Relaxed structures: S

In pure S, one S atom in 27 was replaced by Se, Br or Sb. All runs used one cell of 27 atoms, in which the atoms and the lattice relaxed.

S (P3121), relaxed in PBE (VASP):
{"group": "P3_121", "cell": {"a": 5.168, "c": 4.407}, "sites": [["S", "3b", 0, 0.8369, "1/6"]]}

Se substituting for S in S (P3121), 1 in 27, relaxed in PBE (VASP):
27
Lattice="0 8.9932 -4.4024 7.666 -4.5144 -4.4407 -7.666 -4.5144 -4.4407" pbc="T T T"
S 0.805 -0.032 -11.808
S -0.453 0.699 -10.33
S 2.107 -5.262 -8.879
S 4.685 -0.754 -8.854
S 2.146 3.745 -8.913
S -0.441 -0.753 -8.848
S -2.983 3.752 -8.841
S 7.213 3.752 -8.845
S -1.72 -4.524 -7.392
S 3.405 -4.543 -7.438
S 0.827 -0.012 -7.383
S 5.946 -0.018 -7.38
S -1.72 4.483 -7.367
Se 3.575 4.483 -7.367
S -4.261 0.001 -7.334
S 2.167 -3.788 -5.961
S -2.981 -3.789 -5.919
S -5.559 0.719 -5.894
S -0.425 0.717 -5.902
S 4.685 0.714 -5.906
S -2.983 5.213 -5.894
S 2.146 5.221 -5.821
S -0.425 -0.745 -4.429
S 4.685 -0.742 -4.426
S 2.167 3.76 -4.371
S 0.827 -0.016 -2.949
S -0.441 0.725 -1.484

Br substituting for S in S (P3121), 1 in 27, spin-polarized, relaxed in PBE (VASP):
27
Lattice="0 10.4999 -4.0347 7.7924 -5.4017 -4.5632 -7.7924 -5.4017 -4.5632" pbc="T T T"
S 0.557 -0.27 -11.699
S -0.71 0.422 -10.214
S -0.622 -1.02 -8.739
S 2.769 3.097 -8.66
S -2.85 4.383 -8.585
S 7.083 4.44 -8.62
S -5.877 1.438 -8.461
S -1.619 -5.434 -7.498
S 0.715 -0.261 -7.352
S 6.174 -0.203 -7.302
S -1.58 5.132 -7.136
Br 2.762 5.132 -7.136
S -4.341 1.257 -6.913
S 1.916 -7.076 -6.339
S -2.861 -4.673 -6.035
S -0.466 0.582 -5.885
S 4.892 0.582 -5.878
S -2.85 5.88 -5.686
S 2.769 7.167 -5.611
S -5.485 0.937 -5.291
S -5.485 -1.173 -4.946
S -0.466 -0.818 -4.351
S 4.892 -0.818 -4.359
S -2.861 4.437 -4.202
S -4.341 -1.493 -3.323
S 0.715 0.025 -2.885
S -0.622 0.784 -1.498
